Crystal record: TiTa2Mo (Immm)

The starting structure is a calculated one, made by putting other elements into a structure from the Materials Project or the Crystallography Open Database and relaxing it with the learned potential PET-OMat.

Method
Structure relaxed by r2SCAN in the program VASP. Also run on that structure: the hybrid HSE06 (VASP). Relaxed separately: PBEsol (Quantum ESPRESSO).

Computing times, on virtual CPUs of a shared Intel Xeon server
Method | k-points | One run
r2SCAN (VASP) | 12×12×12 | not given
PBEsol (Quantum ESPRESSO) | 12×12×12 | 3.2 min on 8 CPUs
rMS-RPBEl (VASP) | 12×12×12 | not given
LAK (VASP) | 12×12×12 | not given
HSE06 (VASP) | 10×10×10 | not given
RPA@r2SCAN (VASP) | n/a | not given
PBEsol+DMFT (w2dynamics) | 12×12×12 | not given
One run is the wall time to compute the 4-atom cell from scratch, at fixed geometry with those k-points, plus any analysis of its bands, orbitals and charges, which differs between methods. HSE06 (VASP) takes its exact exchange from every second k-point along each axis. The RPA's time for a cell covers about twenty starts of its program, on the primitive cell and several k-meshes, which count as one run. DMFT's k-points and times are for primitive cells, which can have fewer atoms, and one run covers its bands and all the iterations of its loop.

HSE06 tends to make a metal's bands too wide and its moments too large, so a GGA is often nearer to measurement. The density of states is a broadened average over interpolated bands, and can be 20% or more from the value at the Fermi level itself.

Properties
Formation energy (eV/atom): r2SCAN gives −0.068, PBEsol gives −0.067
Volume per atom (Å³): r2SCAN gives 17.17, PBEsol gives 16.66
Bulk modulus (GPa): r2SCAN gives 187, PBEsol gives 192
Density of states at E_F (states/eV per atom): r2SCAN gives 1.05, HSE06 gives 0.79, PBEsol gives 1.13
Shear modulus (GPa): r2SCAN gives 73, PBEsol gives 72
Debye temperature from elasticity (K): r2SCAN gives 316, PBEsol gives 314

It has no band gap in r2SCAN, and the states at the Fermi level are mainly Ta d, Ti d and Mo d. It has none in HSE06 either. The machine-learned potential PET-OMat-S disagrees on the shear modulus, giving 47 GPa. Dynamical mean-field theory (PBEsol+DMFT in w2dynamics; U = 3.2 eV and J = 0.53 eV on Mo d; U = 3.7 eV and J = 0.57 eV on Ti d) describes the paramagnet at 600 K. Such results depend on U and J. The paramagnet is a Fermi liquid. It has a mass enhancement of 1.1 and no large unscreened d moment.

Stability
At 0 K, PBEsol in the program VASP finds no imaginary vibration at the zone centre. The RPA's numerical error is about 5 meV per atom in a crystal with a clear gap and 15 in one without, or at times three times that, so it doesn't resolve smaller differences. Between two structures, the frozen 4f shell of Ta can add up to 5 meV per atom for each 1% by which their volumes differ. In RPA@r2SCAN (VASP), at the r2SCAN geometry, this crystal's formation energy from the elements is −0.042 eV/atom, and another structure, of space group P4/mmm, lies 12 meV/atom higher.

Structure
data_TiTa2Mo
_symmetry_space_group_name_H-M 'Immm'
_symmetry_Int_Tables_number 71
_cell_length_a 3.25
_cell_length_b 4.626
_cell_length_c 9.134
_cell_angle_alpha 90
_cell_angle_beta 90
_cell_angle_gamma 90
loop_
_atom_site_label
_atom_site_fract_x
_atom_site_fract_y
_atom_site_fract_z
Ti1 0 0 0
Mo1 0 0 0.5
Ta1 0 0.5 0.2358